Relaxed structures: Fe11Si5

The amount of Sn in Fe11Si5 was varied, by putting it in place of one Fe atom (next to 8 Fe) in cells of 32 and 16 atoms. In each cell the atoms and the lattice relaxed.

Fe11Si5 (Pm-3m), spin-polarized, relaxed in BEEF-vdW (VASP):
{"group": "Pm-3m", "cell": {"a": 5.578}, "sites": [["Fe", "3c", 0, 0.5, 0.5], ["Fe", "8g", 0.2471, 0.2471, 0.2471], ["Si", "1a", 0, 0, 0], ["Si", "1b", 0.5, 0.5, 0.5], ["Si", "3d", 0, 0, 0.5]]}

Fe11Si5 (Pm-3m), spin-polarized, relaxed in rVV10 (our DFT code):
{"group": "Pm-3m", "cell": {"a": 5.584}, "sites": [["Fe", "3c", 0, 0.5, 0.5], ["Fe", "8g", 0.2474, 0.2474, 0.2474], ["Si", "1a", 0, 0, 0], ["Si", "1b", 0.5, 0.5, 0.5], ["Si", "3d", 0, 0, 0.5]]}

Fe11Si5 (Pm-3m), spin-polarized, relaxed in MS2 (VASP):
{"group": "Pm-3m", "cell": {"a": 5.507}, "sites": [["Fe", "3c", 0, 0.5, 0.5], ["Fe", "8g", 0.247, 0.247, 0.247], ["Si", "1a", 0, 0, 0], ["Si", "1b", 0.5, 0.5, 0.5], ["Si", "3d", 0, 0, 0.5]]}

Sn substituting for Fe (next to 8 Fe) in Fe11Si5 (Pm-3m), 4.55% Sn, spin-polarized, relaxed in r2SCAN (our DFT code):
{"group": "I4/mmm", "cell": {"a": 7.879, "c": 11.105}, "sites": [["Fe", "2a", 0, 0, 0], ["Fe", "8f", 0.25, 0.25, 0.25], ["Fe", "16n", 0, 0.253, 0.1249], ["Fe", "16n", 0, 0.2591, 0.3753], ["Si", "4c", 0, 0.5, 0], ["Si", "4d", 0, 0.5, 0.25], ["Si", "4e", 0, 0, 0.2444], ["Si", "8h", 0.244, 0.244, 0], ["Sn", "2b", 0, 0, 0.5]]}

Sn substituting for Fe (next to 8 Fe) in Fe11Si5 (Pm-3m), 4.55% Sn, spin-polarized, relaxed in PBEsol (VASP):
{"group": "I4/mmm", "cell": {"a": 7.86, "c": 11.053}, "sites": [["Fe", "2a", 0, 0, 0], ["Fe", "8f", 0.25, 0.25, 0.25], ["Fe", "16n", 0, 0.2518, 0.1244], ["Fe", "16n", 0, 0.2598, 0.3739], ["Si", "4c", 0, 0.5, 0], ["Si", "4d", 0, 0.5, 0.25], ["Si", "4e", 0, 0, 0.244], ["Si", "8h", 0.2441, 0.2441, 0], ["Sn", "2b", 0, 0, 0.5]]}

Sn substituting for Fe (next to 8 Fe) in Fe11Si5 (Pm-3m), 4.55% Sn, spin-polarized, relaxed in BEEF-vdW (VASP):
{"group": "I4/mmm", "cell": {"a": 7.958, "c": 11.189}, "sites": [["Fe", "2a", 0, 0, 0], ["Fe", "8f", 0.25, 0.25, 0.25], ["Fe", "16n", 0, 0.2524, 0.1243], ["Fe", "16n", 0, 0.2602, 0.3746], ["Si", "4c", 0, 0.5, 0], ["Si", "4d", 0, 0.5, 0.25], ["Si", "4e", 0, 0, 0.244], ["Si", "8h", 0.244, 0.244, 0], ["Sn", "2b", 0, 0, 0.5]]}

Sn substituting for Fe (next to 8 Fe) in Fe11Si5 (Pm-3m), 4.55% Sn, spin-polarized, relaxed in rVV10 (our DFT code):
{"group": "I4/mmm", "cell": {"a": 7.977, "c": 11.209}, "sites": [["Fe", "2a", 0, 0, 0], ["Fe", "8f", 0.25, 0.25, 0.25], ["Fe", "16n", 0, 0.2521, 0.1243], ["Fe", "16n", 0, 0.2605, 0.3743], ["Si", "4c", 0, 0.5, 0], ["Si", "4d", 0, 0.5, 0.25], ["Si", "4e", 0, 0, 0.2438], ["Si", "8h", 0.244, 0.244, 0], ["Sn", "2b", 0, 0, 0.5]]}

Sn substituting for Fe (next to 8 Fe) in Fe11Si5 (Pm-3m), 9.09% Sn, spin-polarized, relaxed in r2SCAN (our DFT code):
{"group": "P4/mmm", "cell": {"a": 5.612, "c": 5.568}, "sites": [["Fe", "2e", 0, 0.5, 0.5], ["Fe", "8r", 0.2412, 0.2412, 0.2516], ["Si", "1a", 0, 0, 0], ["Si", "1b", 0, 0, 0.5], ["Si", "1d", 0.5, 0.5, 0.5], ["Si", "2f", 0, 0.5, 0], ["Sn", "1c", 0.5, 0.5, 0]]}

Sn substituting for Fe (next to 8 Fe) in Fe11Si5 (Pm-3m), 9.09% Sn, spin-polarized, relaxed in PBEsol (VASP):
{"group": "P4/mmm", "cell": {"a": 5.607, "c": 5.553}, "sites": [["Fe", "2e", 0, 0.5, 0.5], ["Fe", "8r", 0.2412, 0.2412, 0.2527], ["Si", "1a", 0, 0, 0], ["Si", "1b", 0, 0, 0.5], ["Si", "1d", 0.5, 0.5, 0.5], ["Si", "2f", 0, 0.5, 0], ["Sn", "1c", 0.5, 0.5, 0]]}

Sn substituting for Fe (next to 8 Fe) in Fe11Si5 (Pm-3m), 9.09% Sn, spin-polarized, relaxed in BEEF-vdW (VASP):
{"group": "P4/mmm", "cell": {"a": 5.676, "c": 5.619}, "sites": [["Fe", "2e", 0, 0.5, 0.5], ["Fe", "8r", 0.2408, 0.2408, 0.2517], ["Si", "1a", 0, 0, 0], ["Si", "1b", 0, 0, 0.5], ["Si", "1d", 0.5, 0.5, 0.5], ["Si", "2f", 0, 0.5, 0], ["Sn", "1c", 0.5, 0.5, 0]]}

Sn substituting for Fe (next to 8 Fe) in Fe11Si5 (Pm-3m), 9.09% Sn, spin-polarized, relaxed in rVV10 (our DFT code):
{"group": "P4/mmm", "cell": {"a": 5.692, "c": 5.63}, "sites": [["Fe", "2e", 0, 0.5, 0.5], ["Fe", "8r", 0.2406, 0.2406, 0.2522], ["Si", "1a", 0, 0, 0], ["Si", "1b", 0, 0, 0.5], ["Si", "1d", 0.5, 0.5, 0.5], ["Si", "2f", 0, 0.5, 0], ["Sn", "1c", 0.5, 0.5, 0]]}

Sn substituting for Fe (next to 8 Fe) in Fe11Si5 (Pm-3m), 9.09% Sn, spin-polarized, relaxed in MS2 (VASP):
{"group": "P4/mmm", "cell": {"a": 5.608, "c": 5.56}, "sites": [["Fe", "2e", 0, 0.5, 0.5], ["Fe", "8r", 0.2406, 0.2406, 0.2524], ["Si", "1a", 0, 0, 0], ["Si", "1b", 0, 0, 0.5], ["Si", "1d", 0.5, 0.5, 0.5], ["Si", "2f", 0, 0.5, 0], ["Sn", "1c", 0.5, 0.5, 0]]}

Sn substituting for Fe (next to 8 Fe) in Fe11Si5 (Pm-3m), 9.09% Sn, spin-polarized, relaxed in HSE06 (our DFT code) (doubtful):
{"group": "P4/mmm", "cell": {"a": 5.957, "c": 5.716}, "sites": [["Fe", "2e", 0, 0.5, 0.5], ["Fe", "8r", 0.2426, 0.2426, 0.2537], ["Si", "1a", 0, 0, 0], ["Si", "1b", 0, 0, 0.5], ["Si", "1d", 0.5, 0.5, 0.5], ["Si", "2f", 0, 0.5, 0], ["Sn", "1c", 0.5, 0.5, 0]]}
